Relaxed structures: Nb3VO8

A uniaxial stress strained Nb3VO8 along [010]. Positive strain is tensile. Indices refer to the conventional cell of the ordered crystal (Cmmm). On the tetragonal axes of the simpler crystal in which V and Nb aren't told apart, [010] is of the type <110>. The atoms and the rest of the lattice relaxed, so that the only stress is the imposed one.

Nb3VO8 (Cmmm), -1% uniaxial strain along [010], spin-polarized, not the ground state, relaxed in r2SCAN:
{"group": "Cmmm", "cell": {"a": 6.699, "b": 6.7, "c": 6.097}, "sites": [["Nb", "2d", 0, 0, 0.5], ["Nb", "4l", 0, 0.5, 0.2361], ["O", "4i", 0, 0.293, 0], ["O", "4j", 0, 0.3012, 0.5], ["O", "8o", 0.2011, 0, 0.2584], ["V", "2a", 0, 0, 0]]}

Nb3VO8 (Cmmm), -1% uniaxial strain along [010], spin-polarized, not the ground state, relaxed in PBEsol:
{"group": "Cmmm", "cell": {"a": 6.723, "b": 6.728, "c": 5.944}, "sites": [["Nb", "2d", 0, 0, 0.5], ["Nb", "4l", 0, 0.5, 0.2382], ["O", "4i", 0, 0.2892, 0], ["O", "4j", 0, 0.2971, 0.5], ["O", "8o", 0.2014, 0, 0.2521], ["V", "2a", 0, 0, 0]]}

Nb3VO8 (Cmmm), -2% uniaxial strain along [010], spin-polarized, not the ground state, relaxed in r2SCAN:
{"group": "Cmmm", "cell": {"a": 6.632, "b": 6.692, "c": 6.129}, "sites": [["Nb", "2d", 0, 0, 0.5], ["Nb", "4l", 0, 0.5, 0.2361], ["O", "4g", 0.2071, 0.5, 0], ["O", "4h", 0.1978, 0.5, 0.5], ["O", "8n", 0, 0.2008, 0.2585], ["V", "2a", 0, 0, 0]]}

Nb3VO8 (Cmmm), -2% uniaxial strain along [010], spin-polarized, not the ground state, relaxed in PBEsol:
{"group": "Cmmm", "cell": {"a": 6.66, "b": 6.714, "c": 5.984}, "sites": [["Nb", "2d", 0, 0, 0.5], ["Nb", "4l", 0, 0.5, 0.2378], ["O", "4g", 0.2104, 0.5, 0], ["O", "4h", 0.2013, 0.5, 0.5], ["O", "8n", 0, 0.2011, 0.2526], ["V", "2a", 0, 0, 0]]}

Nb3VO8 (Cmmm), -3% uniaxial strain along [010], spin-polarized, not the ground state, relaxed in r2SCAN:
{"group": "Cmmm", "cell": {"a": 6.564, "b": 6.684, "c": 6.165}, "sites": [["Nb", "2d", 0, 0, 0.5], ["Nb", "4l", 0, 0.5, 0.2361], ["O", "4g", 0.2069, 0.5, 0], ["O", "4h", 0.1968, 0.5, 0.5], ["O", "8n", 0, 0.2005, 0.2587], ["V", "2a", 0, 0, 0]]}

Nb3VO8 (Cmmm), -3% uniaxial strain along [010], spin-polarized, not the ground state, relaxed in PBEsol:
{"group": "Cmmm", "cell": {"a": 6.592, "b": 6.704, "c": 6.026}, "sites": [["Nb", "2d", 0, 0, 0.5], ["Nb", "4l", 0, 0.5, 0.2376], ["O", "4g", 0.21, 0.5, 0], ["O", "4h", 0.1997, 0.5, 0.5], ["O", "8n", 0, 0.2007, 0.2531], ["V", "2a", 0, 0, 0]]}

Nb3VO8 (Cmmm), -3% uniaxial strain along [010], other dimensions held, spin-polarized, not the ground state, relaxed in r2SCAN:
{"group": "Cmmm", "cell": {"a": 6.564, "b": 6.706, "c": 6.067}, "sites": [["Nb", "2d", 0, 0, 0.5], ["Nb", "4l", 0, 0.5, 0.2361], ["O", "4g", 0.2086, 0.5, 0], ["O", "4h", 0.1977, 0.5, 0.5], ["O", "8n", 0, 0.2013, 0.2574], ["V", "2a", 0, 0, 0]]}

Nb3VO8 (Cmmm), -3% uniaxial strain along [010], other dimensions held, spin-polarized, not the ground state, relaxed in PBEsol:
{"group": "Cmmm", "cell": {"a": 6.592, "b": 6.732, "c": 5.904}, "sites": [["Nb", "2d", 0, 0, 0.5], ["Nb", "4l", 0, 0.5, 0.2377], ["O", "4g", 0.2126, 0.5, 0], ["O", "4h", 0.2019, 0.5, 0.5], ["O", "8n", 0, 0.202, 0.2511], ["V", "2a", 0, 0, 0]]}
